Mg6WSeO12 (R-3)

Mg6WSeO12 was modelled from Mg3TeO6 (R-3) by replacing 50% of the Te by Se in an ordered pattern, then replacing Se by W, then replacing Te by Se.

Method
Structure relaxed by PBEsol in the program VASP. Also run on that structure: the hybrid HSE06@PBE (GPAW). Relaxed separately: the machine-learned potential PET-OMAD-S.

Computing times, on virtual CPUs of a shared server
Method | k-points | One run
PBEsol (VASP) | 4×4×4 | not given
r2SCAN (VASP) | 4×4×4 | not given
HSE06@PBE (GPAW) | 2×2×2 | 3.3 min on 4 CPUs
PET-OMAD-S | n/a | under 1 s on 1 CPU
One run is the wall time to compute the 20-atom cell from scratch, at fixed geometry with those k-points, plus any analysis of its bands, orbitals and charges, which differs between methods.

Spin-orbit coupling is left out of the properties listed below, though the crystal holds W.

Properties
Property | Method and value
Band gap (eV) | PBEsol gives 2.78, HSE06@PBE gives 4.56
Formation energy (eV/atom) | PBEsol gives −2.334
Volume per atom (Å³) | PBEsol gives 10.54, PET-OMAD-S gives 10.55
Bulk modulus (GPa) | PBEsol gives 143, PET-OMAD-S gives 140
Harmonic-mean electron mass (m_e) | PBEsol gives 0.734

In PBEsol the gap is indirect; the valence edge is mainly O p; the conduction edge is mainly O p and Se s.

Stability
At 0 K, PBEsol finds no imaginary vibration at the zone centre.

Structure
The crystal is trigonal (R-3). Its primitive cell in extended XYZ format, in Å:
20
Lattice="4.2516 2.4547 3.3657 -4.2516 2.4547 3.3657 0 -4.9093 3.3657" pbc="T T T"
O -0.548 -1.33 6.164
O 1.426 0.19 6.164
O -0.877 1.14 6.164
O 0.548 1.33 3.933
O -1.426 -0.19 3.933
O 0.877 -1.14 3.933
O 3.599 0.969 4.394
O -2.639 2.632 4.394
O 0.96 3.601 5.703
O 2.639 -2.632 5.703
O -3.599 -0.969 5.703
O -0.96 -3.601 4.394
Mg -1.302 1.663 2.965
Mg 2.091 0.296 2.965
Mg 0.79 1.959 7.132
Mg -2.091 -0.296 7.132
Mg 1.302 -1.663 7.132
Mg -0.79 -1.959 2.965
W 0 0 0
Se 0 0 5.049